Computed properties of Mn2Fe4GeGa (Amm2)

This crystal was modelled from Mn6GeSi (Amm2) by replacing Si by Ga, then replacing 66.7% of the Mn by Fe in an ordered pattern.

Method
PBEsol: plane-wave DFT (our DFT code), gave the structure
HSE06: hybrid DFT (our DFT code), relaxed for itself
SevenNet-0: machine-learned potential, relaxed for itself

Computing times, on virtual CPUs of a shared AMD EPYC server
Method | k-points | One run
PBEsol (our DFT code) | 9×8×8 | 3.5 min on 1 CPU
r2SCAN (VASP) | 9×8×8 | not given
MS-PBEl (VASP) | 9×8×8 | not given
HSEsol (our DFT code) | 7×7×7 | 3.6 min on 12 CPUs
HSE06 (our DFT code) | 7×7×7 | 4.2 min on 16 CPUs
SevenNet-0 | n/a | under 1 s on 1 CPU
PBEsol+DMFT (w2dynamics) | 8×8×8 | not given
One run is the wall time to compute the 8-atom cell from scratch, at fixed geometry with those k-points, plus any analysis of its bands, orbitals and charges, which differs between methods. DMFT's k-points and times are for primitive cells, which can have fewer atoms, and one run covers its bands and all the iterations of its loop.

The formation energy's elemental references include antiferromagnetic fcc Mn. HSE06 tends to make a metal's bands too wide and its moments too large, so a GGA is often nearer to measurement. Bulk Mn2Fe4GeGa was computed with parallel spins. At its relaxed geometry under PBEsol, the lower of two antiparallel starts ends about 50 meV per magnetic atom higher, and no other order was tried.

Structure
The crystal is orthorhombic (Amm2). Its primitive cell in POSCAR format:
Mn2Fe4GeGa
1.0
4.0874 0 0
0 2.5338 4.3829
0 -2.5338 4.3829
Ga Mn Fe Ge
1 2 4 1
Direct
0.5 0.2123 0.2123
0 0.0357 0.0357
0.5 0.7228 0.7228
0 0.0422 0.5538
0 0.5538 0.0422
0.5 0.204 0.7158
0.5 0.7158 0.204
0 0.5456 0.5456

Properties
Property | Method and value
Formation energy (eV/atom) | PBEsol gives −0.114, SevenNet-0 gives −0.123
Spin moment per atom (μB) | PBEsol gives 1.24, HSE06 gives 2.44
Volume per atom (Å³) | PBEsol gives 11.35, SevenNet-0 gives 11.99
Bulk modulus (GPa) | SevenNet-0 gives 93

It has no band gap in PBEsol, and the states at the Fermi level are mainly Fe d and Mn d. It has none in HSEsol or HSE06 either. Dynamical mean-field theory (PBEsol+DMFT in w2dynamics; U = 6.6 eV and J = 0.82 eV on Fe d; U = 6 eV and J = 0.76 eV on Mn d) describes the paramagnet at 600 K. Such results depend on U and J. The paramagnet is a bad metal, in which d electrons of Mn scatter too strongly to form quasiparticles, so it has no mass enhancement. It has unscreened d moments of up to 2.1 μB.

Stability
At 0 K, SevenNet-0 finds no imaginary vibration in a supercell of 64 atoms. Its PBEsol energy of mixing from Mn6GeGa and Fe6GeGa in the Amm2 structure is −7 meV/atom.